Crystal record: SnC3O8 (C2)

SnC3O8 was derived from SnSi3O8 (C2; itself made from SiO2 by substitution) by replacing Si by C.

VASP relaxed the cell in PBEsol, with PBE PAW potentials (C, O, Sn_d), a 520 eV cutoff, Gaussian smearing of 0.02 eV. That geometry also served for G0W0@PBE (VASP) and r2SCAN+rVV10 (VASP). A copy was also relaxed with the machine-learned potential SevenNet-0.

Computing times, on virtual CPUs of a shared server
Method | k-points | One run
PBEsol (VASP) | 6×6×4 | not given
r2SCAN+rVV10 (VASP) | 6×6×4 | not given
HSE06@PBE (GPAW) | 3×3×2 | 1.8 min on 2 CPUs
G0W0@PBE (VASP) | 3×3×2 | not given
SevenNet-0 | n/a | under 1 s on 1 CPU
One run is the wall time to compute the 12-atom cell from scratch, at fixed geometry with those k-points, plus any analysis of its bands, orbitals and charges, which differs between methods.

The G0W0@PBE gap is rough, as its k-mesh is coarse. The formation energy's elemental references include diamond-cubic C.

Property | Method and value
Band gap (eV) | PBEsol gives 2.88, G0W0@PBE gives 5.27, r2SCAN+rVV10 gives 3.54
Formation energy (eV/atom) | PBEsol gives −1.121, SevenNet-0 gives −1.030
Volume per atom (Å³) | PBEsol gives 9.44, SevenNet-0 gives 9.87
Bulk modulus (GPa) | SevenNet-0 gives 87
Harmonic-mean electron mass (m_e) | PBEsol gives 0.691, r2SCAN+rVV10 gives 0.699

In PBEsol the gap is direct; the valence edge is mainly O p; the conduction edge is mainly Sn s and O p.

At 0 K, SevenNet-0 finds no imaginary vibration in a supercell of 48 atoms.

The crystal is monoclinic (C2). Its primitive cell in fractional coordinates:
a, b, c = 4.165, 4.165, 6.527 Å; α, β, γ = 89.83°, 89.83°, 90.57°
O 0.7615 0.7639 0.0943
O 0.1539 0.2035 0.5416
O 0.7965 0.8461 0.4584
O 0.2884 0.6625 0.708
O 0.2361 0.2385 0.9057
O 0.3375 0.7116 0.292
O 0.6543 0.2549 0.6783
O 0.7451 0.3457 0.3217
C 0.6589 0.6837 0.2987
C 0.8179 0.1821 0.5
C 0.3163 0.3411 0.7013
Sn 0.2335 0.7665 0

Sn has 6 O at 1.97 to 2.29 Å; C has 4 O at 1.35 to 1.46 Å.